Relaxed structures: Mn3Co6Ga2Ge

A uniaxial stress strained Mn3Co6Ga2Ge along [11-20]. Positive strain is tensile. Indices refer to the conventional cell of the ordered crystal (P-3m1). The atoms and the rest of the lattice relaxed, so that the only stress is the imposed one.

Mn3Co6Ga2Ge (P-3m1), -1.5% uniaxial strain along [11-20], spin-polarized, relaxed in PBE (VASP):
{"group": "C2/m", "cell": {"a": 7.052, "b": 3.984, "c": 9.931, "beta": 90.68}, "sites": [["Co", "4i", 0.0003, 0, 0.2474], ["Co", "4i", 0.1663, 0.5, 0.9193], ["Co", "4i", 0.1667, 0.5, 0.417], ["Ga", "4i", 0.1664, 0.5, 0.6669], ["Ge", "2a", 0, 0, 0], ["Mn", "2c", 0, 0, 0.5], ["Mn", "4i", 0.167, 0.5, 0.1695]]}

Mn3Co6Ga2Ge (P-3m1), -3% uniaxial strain along [11-20], spin-polarized, relaxed in PBE (VASP):
{"group": "C2/m", "cell": {"a": 7.105, "b": 3.923, "c": 9.958, "beta": 91.43}, "sites": [["Co", "4i", 0.0006, 0, 0.2475], ["Co", "4i", 0.1659, 0.5, 0.9193], ["Co", "4i", 0.1668, 0.5, 0.417], ["Ga", "4i", 0.1661, 0.5, 0.6668], ["Ge", "2a", 0, 0, 0], ["Mn", "2c", 0, 0, 0.5], ["Mn", "4i", 0.1674, 0.5, 0.1695]]}

Mn3Co6Ga2Ge (P-3m1), -4.5% uniaxial strain along [11-20], spin-polarized, relaxed in PBE (VASP):
{"group": "C2/m", "cell": {"a": 7.166, "b": 3.862, "c": 9.99, "beta": 92.3}, "sites": [["Co", "4i", 0.0008, 0, 0.2476], ["Co", "4i", 0.1654, 0.5, 0.9194], ["Co", "4i", 0.1669, 0.5, 0.4169], ["Ga", "4i", 0.1657, 0.5, 0.6668], ["Ge", "2a", 0, 0, 0], ["Mn", "2c", 0, 0, 0.5], ["Mn", "4i", 0.1678, 0.5, 0.1695]]}

Mn3Co6Ga2Ge (P-3m1), -4.5% uniaxial strain along [11-20], other dimensions held, spin-polarized, relaxed in PBE (VASP):
{"group": "C2/m", "cell": {"a": 7.005, "b": 3.862, "c": 9.907, "beta": 90.0}, "sites": [["Co", "4i", 0.0006, 0, 0.2476], ["Co", "4i", 0.166, 0.5, 0.9192], ["Co", "4i", 0.1666, 0.5, 0.417], ["Ga", "4i", 0.1662, 0.5, 0.6668], ["Ge", "2a", 0, 0, 0], ["Mn", "2c", 0, 0, 0.5], ["Mn", "4i", 0.1675, 0.5, 0.1695]]}
